Crystal record: GdY5Ag4Al2 (I4/mmm)

This crystal was modelled from Y3Ag2Al (P4/mmm) by replacing 16.7% of the Y by Gd in an ordered pattern.

We optimised the atoms and lattice with plane-wave PBEsol, keeping the symmetry. For comparison we relaxed it with the hybrid HSE06 and the machine-learned potential SevenNet-0.

Computing times, on virtual CPUs of a shared AMD EPYC server
Method | k-points | One run
PBEsol | 6×6×6 | 97 s on 1 CPU
r2SCAN | 6×6×6 | 1.9 min on 2 CPUs
HSE06 | 6×6×6 | 73 s on 16 CPUs
SevenNet-0 | n/a | under 1 s on 1 CPU
One run is the wall time to compute the 12-atom cell from scratch, at fixed geometry with those k-points, plus any analysis of its bands, orbitals and charges, which differs between methods.

PBEsol: Without U the 4f levels lie too near the Fermi level. HSE06: An open 4f shell can settle in one of several states, which need not be the lowest. HSE06 tends to make a metal's bands too wide and its moments too large, so a GGA is often nearer to measurement. The density of states is a broadened average over interpolated bands, and can be 20% or more from the value at the Fermi level itself. Bulk GdY5Ag4Al2 was computed with parallel spins. At its relaxed geometry under PBEsol, the lower of two antiparallel starts ends within 15 meV per magnetic atom, so the true order is left open.

data_GdY5Ag4Al2
_symmetry_space_group_name_H-M 'I4/mmm'
_symmetry_Int_Tables_number 139
_cell_length_a 5.033
_cell_length_b 5.033
_cell_length_c 21.812
_cell_angle_alpha 90
_cell_angle_beta 90
_cell_angle_gamma 90
loop_
_atom_site_label
_atom_site_fract_x
_atom_site_fract_y
_atom_site_fract_z
Al1 0 0.5 0.25
Gd1 0 0 0
Y1 0 0 0.5
Y2 0 0 0.1671
Y3 0 0 0.3333
Ag1 0 0.5 0.0864

Property | PBEsol | HSE06 | SevenNet-0
Formation energy (eV/atom) | −0.376 | −0.392 | −0.379
Spin moment per atom (μB) | 0.60 | 0.60 | n/a
Volume per atom (Å³) | 23.03 | 24.11 | 24.33
Bulk modulus (GPa) | 72 | n/a | 63
Density of states within 0.4 eV of E_F (states/eV per atom) | 1.03 | 0.50 | n/a
Shear modulus (GPa) | 32 | n/a | 15

It has no band gap in PBEsol. It has none in HSE06 either.

At 0 K, PBEsol finds no imaginary vibration at the zone centre.